Relaxed structures: KLaTi2O6

A uniaxial stress strained KLaTi2O6 along [001]. Positive strain is tensile. The atoms and the rest of the lattice relaxed, so that the only stress is the imposed one.

KLaTi2O6 (I-42m), -1% uniaxial strain along [001], relaxed in PBEsol (VASP):
{"group": "I-42m", "cell": {"a": 5.483, "c": 7.773}, "sites": [["K", "2a", 0, 0, 0], ["La", "2b", 0, 0, 0.5], ["O", "4c", 0, 0.5, 0], ["O", "8i", 0.2157, 0.2157, 0.7369], ["Ti", "4d", 0, 0.5, 0.25]]}

KLaTi2O6 (I-42m), +1% uniaxial strain along [001], relaxed in PBEsol (VASP):
{"group": "I-42m", "cell": {"a": 5.45, "c": 7.93}, "sites": [["K", "2a", 0, 0, 0], ["La", "2b", 0, 0, 0.5], ["O", "4c", 0, 0.5, 0], ["O", "8i", 0.2123, 0.2123, 0.7359], ["Ti", "4d", 0, 0.5, 0.25]]}

KLaTi2O6 (I-42m), +2% uniaxial strain along [001], relaxed in PBEsol (VASP):
{"group": "I-42m", "cell": {"a": 5.435, "c": 8.008}, "sites": [["K", "2a", 0, 0, 0], ["La", "2b", 0, 0, 0.5], ["O", "4c", 0, 0.5, 0], ["O", "8i", 0.2108, 0.2108, 0.7354], ["Ti", "4d", 0, 0.5, 0.25]]}

KLaTi2O6 (I-42m), +2% uniaxial strain along [001], other dimensions held, relaxed in PBEsol (VASP):
{"group": "I-42m", "cell": {"a": 5.466, "c": 8.008}, "sites": [["K", "2a", 0, 0, 0], ["La", "2b", 0, 0, 0.5], ["O", "4c", 0, 0.5, 0], ["O", "8i", 0.2117, 0.2117, 0.7352], ["Ti", "4d", 0, 0.5, 0.25]]}
